Relaxed structures: HfS3

The amount of Ir in HfS3 was varied, by putting it in place of one Hf atom in cells of 32 and 16 atoms. In each cell the atoms and the lattice relaxed.

Ir substituting for Hf in HfS3 (P21/m), 12.5% Ir, spin-polarized, relaxed in r2SCAN+D3(BJ):
32
Lattice="-5.0145 7.2501 -0.0579 -5.0145 -7.2501 -0.0579 3.9309 0 9.1346" pbc="T T T"
S -5.351 -2.232 1.198
S -0.337 0.42 1.256
S -3.28 0.866 1.479
S -5.365 1.013 1.547
S -5.365 4.425 1.547
S -3.28 4.572 1.479
S -3.589 -6.057 1.849
S -3.589 -3.006 1.849
Hf -4.35 -0.873 3.044
Hf -4.212 2.719 3.035
Hf 0.665 -0.94 3.102
Ir -4.081 -4.531 3.604
S -6.827 -0.877 3.99
S -1.813 -0.935 4.047
S -1.585 2.719 3.96
S -1.787 -4.531 4.144
S -4.281 0.95 4.919
S -4.281 4.487 4.919
S -4.275 -2.679 5.033
S 0.74 0.866 5.091
Hf -6.787 0.888 5.909
Hf -1.788 0.923 5.866
Hf -1.788 4.514 5.866
Hf -1.773 -2.7 5.967
S -5.719 -0.964 7.33
S -0.704 -0.848 7.388
S -2.849 2.719 7.389
S -2.831 -4.531 7.49
S -0.758 -4.531 7.523
S -2.774 -0.86 7.512
S -0.779 2.719 7.458
S 2.24 -0.952 7.57

Ir substituting for Hf in HfS3 (P21/m), 12.5% Ir, spin-polarized, relaxed in rVV10:
32
Lattice="-5.0649 7.3438 -0.1 -5.0649 -7.3438 -0.1 4.046 0 9.2278" pbc="T T T"
S -5.355 -2.251 1.137
S -0.29 0.415 1.237
S -3.243 0.882 1.445
S -3.243 4.626 1.445
S -5.369 1.029 1.493
S -5.369 4.479 1.493
S -3.56 -6.144 1.792
S -3.56 -3.035 1.792
Hf -4.343 -0.883 3.016
Hf -4.21 2.754 3.011
Hf -4.343 6.391 3.016
Ir -4.075 -4.59 3.569
S -6.856 -0.889 3.961
S -1.572 2.754 3.974
S -1.791 -0.946 4.061
S -1.756 -4.59 4.162
S -4.291 0.961 4.919
S -4.291 4.547 4.919
S -4.285 -2.713 5.03
S 0.78 0.877 5.13
Hf -6.831 0.899 5.908
Hf -1.782 0.937 5.903
Hf -1.782 4.57 5.903
Hf -1.766 -2.735 6.008
S -5.744 -0.979 7.338
S -0.679 -0.857 7.438
S -2.87 2.754 7.443
S -2.853 -4.59 7.542
S -0.765 2.754 7.518
S -0.745 -4.59 7.589
S -2.784 -0.871 7.578
S 2.281 -0.965 7.678

Ir substituting for Hf in HfS3 (P21/m), 25% Ir, spin-polarized, relaxed in r2SCAN+D3(BJ):
16
Lattice="-5.1118 -3.5551 0.0906 5.1113 -3.5579 0.0993 -1.1937 3.3213 8.9471" pbc="T T T"
S -0.419 -2.35 1.378
S -3.425 -2.823 1.596
S 1.451 -3.076 1.797
S -0.311 -6.01 1.98
Hf 0.668 -0.97 3.145
Ir 1.08 -4.735 3.423
S -1.838 -1.067 4.114
S 3.125 -1.066 4.07
S 0.647 -2.936 4.96
S 0.649 0.773 5.025
Hf -1.933 0.784 5.886
Hf -1.921 -2.844 5.984
S -0.809 -0.991 7.409
S -0.871 2.573 7.372
S -2.885 -0.994 7.519
S 2.159 -0.997 7.559

Ir substituting for Hf in HfS3 (P21/m), 25% Ir, spin-polarized, relaxed in rVV10:
16
Lattice="-5.1609 -3.6039 0.0739 5.1615 -3.6075 0.1175 -1.1749 3.367 9.0012" pbc="T T T"
S -0.417 -2.377 1.369
S -3.434 -2.869 1.556
S 1.485 -3.117 1.784
S -0.309 -6.1 1.961
Hf 0.693 -0.975 3.149
Ir 1.111 -4.807 3.434
S -1.832 -1.079 4.142
S 3.17 -1.082 4.113
S 0.671 -2.969 4.994
S 0.673 0.775 5.066
Hf -1.941 0.796 5.936
Hf -1.924 -2.882 6.033
S -0.853 2.61 7.428
S -0.797 -1.005 7.475
S -2.91 -1.009 7.588
S 2.19 -1.009 7.652
